Relaxed structures: InGa4As5

In InGa4As5, every As atom was replaced by N, P or Sb. Each began in the structure of InGa4As5, and the atoms and the lattice relaxed within its symmetry.

InGa4As5 (Imm2), relaxed in r2SCAN:
{"group": "Imm2", "cell": {"a": 4.064, "b": 20.357, "c": 5.757}, "sites": [["As", "2a", 0, 0, 0.2187], ["As", "4d", 0, 0.2, 0.2566], ["As", "4d", 0, 0.3935, 0.2579], ["Ga", "4d", 0, 0.1033, 0.9995], ["Ga", "4d", 0, 0.2973, 0.0018], ["In", "2b", 0, 0.5, 0.9998]]}

InGa4As5 (Imm2), relaxed in PBEsol:
{"group": "Imm2", "cell": {"a": 4.058, "b": 20.317, "c": 5.744}, "sites": [["As", "2a", 0, 0, 0.2192], ["As", "4d", 0, 0.2, 0.2566], ["As", "4d", 0, 0.3936, 0.2578], ["Ga", "4d", 0, 0.1032, 0.9994], ["Ga", "4d", 0, 0.2972, 0.0015], ["In", "2b", 0, 0.5, 0.0001]]}

InGa4N5 (Imm2), relaxed in r2SCAN:
{"group": "Imm2", "cell": {"a": 3.24, "b": 16.293, "c": 4.594}, "sites": [["Ga", "4d", 0, 0.1044, 0.9997], ["Ga", "4d", 0, 0.2969, 0.0024], ["In", "2b", 0, 0.5, 0.0018], ["N", "2a", 0, 0, 0.2036], ["N", "4d", 0, 0.2001, 0.2582], ["N", "4d", 0, 0.3908, 0.262]]}

InGa4N5 (Imm2), relaxed in PBEsol:
{"group": "Imm2", "cell": {"a": 3.239, "b": 16.282, "c": 4.593}, "sites": [["Ga", "4d", 0, 0.1043, 0.9997], ["Ga", "4d", 0, 0.297, 0.0021], ["In", "2b", 0, 0.5, 0.002], ["N", "2a", 0, 0, 0.2045], ["N", "4d", 0, 0.2002, 0.258], ["N", "4d", 0, 0.391, 0.2619]]}

InGa4P5 (Imm2), relaxed in r2SCAN:
{"group": "Imm2", "cell": {"a": 3.911, "b": 19.606, "c": 5.545}, "sites": [["Ga", "4d", 0, 0.1035, 0.9996], ["Ga", "4d", 0, 0.2972, 0.0017], ["In", "2b", 0, 0.5, 0.0002], ["P", "2a", 0, 0, 0.2167], ["P", "4d", 0, 0.2001, 0.2567], ["P", "4d", 0, 0.3931, 0.2585]]}

InGa4P5 (Imm2), relaxed in PBEsol:
{"group": "Imm2", "cell": {"a": 3.901, "b": 19.547, "c": 5.528}, "sites": [["Ga", "4d", 0, 0.1034, 0.9996], ["Ga", "4d", 0, 0.2972, 0.0014], ["In", "2b", 0, 0.5, 0.0005], ["P", "2a", 0, 0, 0.2172], ["P", "4d", 0, 0.2001, 0.2567], ["P", "4d", 0, 0.3932, 0.2584]]}

InGa4P5 (Imm2), held on the lattice of InGa4As5, relaxed in r2SCAN:
{"group": "Imm2", "cell": {"a": 4.064, "b": 20.357, "c": 5.757}, "sites": [["Ga", "4d", 0, 0.1034, 0.0006], ["Ga", "4d", 0, 0.2977, 0.9968], ["In", "2b", 0, 0.5, 0.0028], ["P", "2a", 0, 0, 0.7813], ["P", "4d", 0, 0.2002, 0.7438], ["P", "4d", 0, 0.3937, 0.7418]]}

InGa4P5 (Imm2), held on the lattice of InGa4As5, relaxed in PBEsol:
{"group": "Imm2", "cell": {"a": 4.058, "b": 20.317, "c": 5.744}, "sites": [["Ga", "4d", 0, 0.1033, 0.0005], ["Ga", "4d", 0, 0.2977, 0.9971], ["In", "2b", 0, 0.5, 0.0025], ["P", "2a", 0, 0, 0.7807], ["P", "4d", 0, 0.2002, 0.7439], ["P", "4d", 0, 0.3938, 0.7419]]}
